Relaxed structures: Ge6Si

In Ge6Si, one Si atom in 6 (site 2 of 2) was replaced by B or As. All runs used one cell of 42 atoms, in which the atoms and the lattice relaxed.

Ge6Si (Cm), relaxed in PBE (GPAW):
{"group": "Cm", "cell": {"a": 7.013, "b": 4.042, "c": 23.273, "beta": 95.74}, "sites": [["Ge", "2a", 0.0011, 0, 0.0038], ["Ge", "2a", 0.0361, 0.5, 0.6073], ["Ge", "2a", 0.0713, 0.5, 0.7149], ["Ge", "2a", 0.1064, 0, 0.3185], ["Ge", "2a", 0.1418, 0, 0.4261], ["Ge", "2a", 0.2142, 0.5, 0.1429], ["Ge", "2a", 0.2508, 0, 0.7517], ["Ge", "2a", 0.2861, 0, 0.8593], ["Ge", "2a", 0.3213, 0.5, 0.4628], ["Ge", "2a", 0.3566, 0.5, 0.5705], ["Ge", "2a", 0.4271, 0, 0.2818], ["Ge", "2a", 0.4654, 0.5, 0.8959], ["Si", "2a", 0.1794, 0.5, 0.0377], ["Si", "2a", 0.3925, 0, 0.1769]]}

B substituting for Si (site 2 of 2) in Ge6Si (Cm), 1 in 6, relaxed in PBE (GPAW):
42
Lattice="0.0027 6.9506 -0.0092 6.0234 3.4776 -0.0184 -1.9552 -1.1288 -22.9356" pbc="T T T"
Ge 0.051 2.336 -20.611
Ge 4.057 2.353 -20.62
Ge 2.044 5.813 -20.619
Ge 2.053 3.503 -19.755
Ge 0.048 6.976 -19.755
Ge 4.064 6.979 -19.788
Ge 2.043 3.497 -17.267
Ge 0.038 6.969 -17.267
Ge 4.055 6.974 -17.293
Ge 0.037 4.654 -16.408
Ge 4.055 4.66 -16.427
Ge 2.052 8.131 -16.427
Ge 0.031 4.651 -13.914
Ge 4.048 4.655 -13.937
Ge 2.043 8.127 -13.937
Ge 0.036 2.331 -13.063
Ge 4.045 2.342 -13.072
Ge 2.046 5.814 -13.072
Ge 0.028 2.322 -10.573
Ge 4.033 2.339 -10.582
Ge 2.043 5.812 -10.583
Ge 2.024 3.501 -9.714
Ge 0.032 6.952 -9.714
Ge 4.06 6.977 -9.728
Ge 1.983 3.51 -7.23
Ge 0.019 6.912 -7.23
Ge 4.075 6.985 -7.244
Ge 2.03 1.171 -6.432
Ge 4.038 4.648 -6.441
Ge 0.022 4.645 -6.185
B 0.005 4.635 -4.051
Si 2.012 1.162 -4.018
Si 4.021 4.638 -4.027
Ge 0.01 2.549 -3.397
Ge 1.822 5.685 -3.405
Ge 4.224 9.161 -3.415
Si -0.003 2.335 -0.957
Si 1.99 5.782 -0.964
Si 4.033 9.257 -0.976
Ge 0 0.01 -0.164
Ge 2.018 3.471 -0.173
Ge 4.009 6.947 -0.181

As substituting for Si (site 2 of 2) in Ge6Si (Cm), 1 in 6, relaxed in PBE (GPAW):
42
Lattice="-0.0052 7.0501 -0.0022 6.0977 3.5205 -0.0044 -2.0198 -1.1661 -23.1109" pbc="T T T"
Ge 0.007 2.356 -20.684
Ge 2.04 5.88 -20.686
Ge 4.07 9.402 -20.688
Ge 0.011 0.007 -19.854
Ge 2.042 3.53 -19.857
Ge 4.073 7.053 -19.856
Ge 0.008 0.005 -17.359
Ge 2.04 3.528 -17.361
Ge 4.071 7.052 -17.359
Ge 2.042 1.18 -16.529
Ge 0.008 4.707 -16.528
Ge 4.073 4.702 -16.531
Ge 2.038 1.177 -14.033
Ge 0.004 4.705 -14.032
Ge 4.07 4.7 -14.035
Ge 0.006 2.354 -13.201
Ge 4.072 2.351 -13.203
Ge 2.038 5.879 -13.202
Ge 0.003 2.354 -10.705
Ge 2.033 5.876 -10.706
Ge 4.066 9.399 -10.709
Ge 2.035 3.528 -9.876
Ge 0.001 7.052 -9.876
Ge 4.069 7.052 -9.876
Ge 0.003 0.016 -7.376
Ge 2.046 3.518 -7.378
Ge 4.055 7.043 -7.377
Ge 0.005 4.705 -6.596
Ge 2.036 1.175 -6.541
Ge 4.066 4.699 -6.543
Si 2.032 1.174 -4.117
As 0.003 4.704 -4.071
Si 4.063 4.696 -4.119
Ge 0.003 2.259 -3.275
Ge 3.989 2.396 -3.277
Ge 2.116 5.924 -3.276
Si -0.002 2.349 -0.843
Si 4.064 2.347 -0.845
Si 2.028 5.873 -0.846
Ge 0 0.001 -0.076
Ge 2.032 3.523 -0.078
Ge 4.061 7.047 -0.08
